Relaxed structures: CrHfCN

In CrHfCN, one C atom in 8 was replaced by O or Ge. All runs used one cell of 32 atoms, in which the atoms and the lattice relaxed.

CrHfCN (Cm), spin-polarized, relaxed in PBE (Quantum ESPRESSO):
{"group": "Cm", "cell": {"a": 5.423, "b": 3.173, "c": 5.277, "beta": 110.36}, "sites": [["C", "2a", 0.2421, 0, 0.7282], ["Cr", "2a", 0.0045, 0.5, 0.5112], ["Hf", "2a", 0.0006, 0, 0], ["N", "2a", 0.2528, 0.5, 0.2605]]}

O substituting for C in CrHfCN (Cm), 1 in 8, spin-polarized, relaxed in PBE (Quantum ESPRESSO):
32
Lattice="-6.3456 0 0 3.1728 3.605 4.9217 0 7.2709 -4.9666" pbc="T T T"
Hf 0 7.216 -4.882
Hf -3.173 7.261 -4.941
N -3.173 5.428 -3.684
N 0 5.448 -3.684
Cr 0 3.87 -2.526
Cr -3.173 3.664 -2.419
Cr -4.756 6.302 -2.434
Cr -1.59 6.302 -2.434
C -3.173 7.24 -1.408
C 0 7.242 -1.411
C -4.762 4.536 -1.342
C -1.583 4.536 -1.342
O 0 1.785 -1.194
Hf -1.57 8.141 -0.083
Hf 1.57 8.141 -0.083
Hf -4.723 2.73 -0.008
Hf -1.623 2.73 -0.008
Hf -3.173 5.467 -0.004
Hf 0 5.459 -0.029
N -4.77 0.927 1.266
N -1.575 0.927 1.266
N -3.173 3.617 1.267
N 0 3.632 1.297
N -1.611 6.346 1.295
N 1.611 6.346 1.295
Cr -1.512 4.42 2.431
Cr 1.512 4.42 2.431
Cr -3.173 1.844 2.514
Cr 0 1.864 2.518
C -1.596 2.703 3.606
C 1.596 2.703 3.606
C 0 5.409 3.575

Ge substituting for C in CrHfCN (Cm), 1 in 8, spin-polarized, relaxed in PBE (Quantum ESPRESSO):
32
Lattice="-6.3769 0 0 3.1885 3.635 4.9619 0 7.4131 -5.0663" pbc="T T T"
Hf -3.188 7.386 -4.928
Hf 0 7.381 -4.925
N 0 5.606 -3.763
N -3.188 5.542 -3.732
N -4.775 8.354 -3.745
N -1.601 8.354 -3.745
Cr -3.188 3.842 -2.516
Cr 0 4.11 -2.519
Cr -4.784 6.382 -2.461
Cr -1.593 6.382 -2.461
C 0 7.373 -1.464
C -3.188 7.347 -1.435
C -4.771 4.646 -1.345
C -1.605 4.646 -1.345
Hf -1.589 8.293 -0.144
Hf 1.59 8.293 -0.144
Hf -4.728 2.778 -0.022
Hf -1.648 2.778 -0.022
Hf -3.188 5.572 0.035
Hf 0 5.593 -0.017
N 0 3.585 1.207
N -1.551 6.55 1.187
N 1.551 6.55 1.187
N -3.188 3.625 1.288
Cr -3.188 1.861 2.535
Cr 0 1.896 2.537
Cr -1.266 4.243 2.529
Cr 1.266 4.243 2.529
Ge -3.188 5.454 3.171
C 0 5.405 3.589
C -1.58 2.713 3.672
C 1.58 2.713 3.672
